Crystal record: BiSb3Te6 (P21/m)

The starting structure is a calculated one from the Alexandria database (agm003578579).

How was it computed?
The geometry is from PBEsol (our DFT code, 420 eV cutoff) under symmetry constraints. Single-point runs followed with the hybrid HSE06 (VASP). Values from the machine-learned potential PET-MAD-S 1.6 follow a separate relaxation.

Computing times, on virtual CPUs of a shared AMD EPYC server
Method | k-points | One run
PBEsol (our DFT code) | 2×5×2 | 55 s on 2 CPUs
r2SCAN (VASP) | 2×5×2 | not given
rMS-RPBEl (VASP) | 2×5×2 | not given
HSE06 (VASP) | 1×3×1 | not given
HISS (our DFT code) | 2×4×2 | 81 s on 6 CPUs
PET-MAD-S 1.6 | n/a | under 1 s on 1 CPU
One run is the wall time to compute the 20-atom cell from scratch, at fixed geometry with those k-points, plus any analysis of its bands, orbitals and charges, which differs between methods. Semilocal runs correct the energies, forces and stresses of HISS (our DFT code) for a coarse k-mesh, and a single run's time leaves them out.

Spin-orbit coupling is left out of the properties listed below, though the crystal holds Bi, Sb and Te.

What does the calculation predict?
Method | Band gap (eV) | Formation energy (eV/atom) | Volume per atom (Å³) | Bulk modulus (GPa)
PBEsol | 0.24 | −0.101 | 33.21 | 27
HSE06 | 0.54 | n/a | n/a | n/a
PET-MAD-S 1.6 | n/a | −0.157 | 36.20 | 19

What has been measured?
A sample of this composition has been made, with a cell that fits R-3m (Serrano-Sánchez et al., 2017).

What is known of its stability?
At 0 K, PBEsol finds no imaginary vibration at the zone centre.

Where are the atoms?
The crystal is monoclinic (P21/m). Its primitive cell in POSCAR format:
BiSb3Te6
1.0
12.5672 0 -0.1223
0 4.2606 0
-3.9503 0 12.4445
Sb Te Bi
6 12 2
Direct
0.3514 0.75 0.9383
0.6486 0.25 0.0617
0.5835 0.75 0.6422
0.4165 0.25 0.3578
0.9448 0.75 0.1666
0.0552 0.25 0.8334
0.1309 0.75 0.9919
0.8691 0.25 0.0081
0.2445 0.75 0.2855
0.7555 0.25 0.7145
0.5704 0.75 0.8894
0.4296 0.25 0.1106
0.6124 0.75 0.4305
0.3876 0.25 0.5695
0.7512 0.75 0.2359
0.2488 0.25 0.7641
0.9899 0.75 0.6269
0.0101 0.25 0.3731
0.177 0.75 0.4873
0.823 0.25 0.5127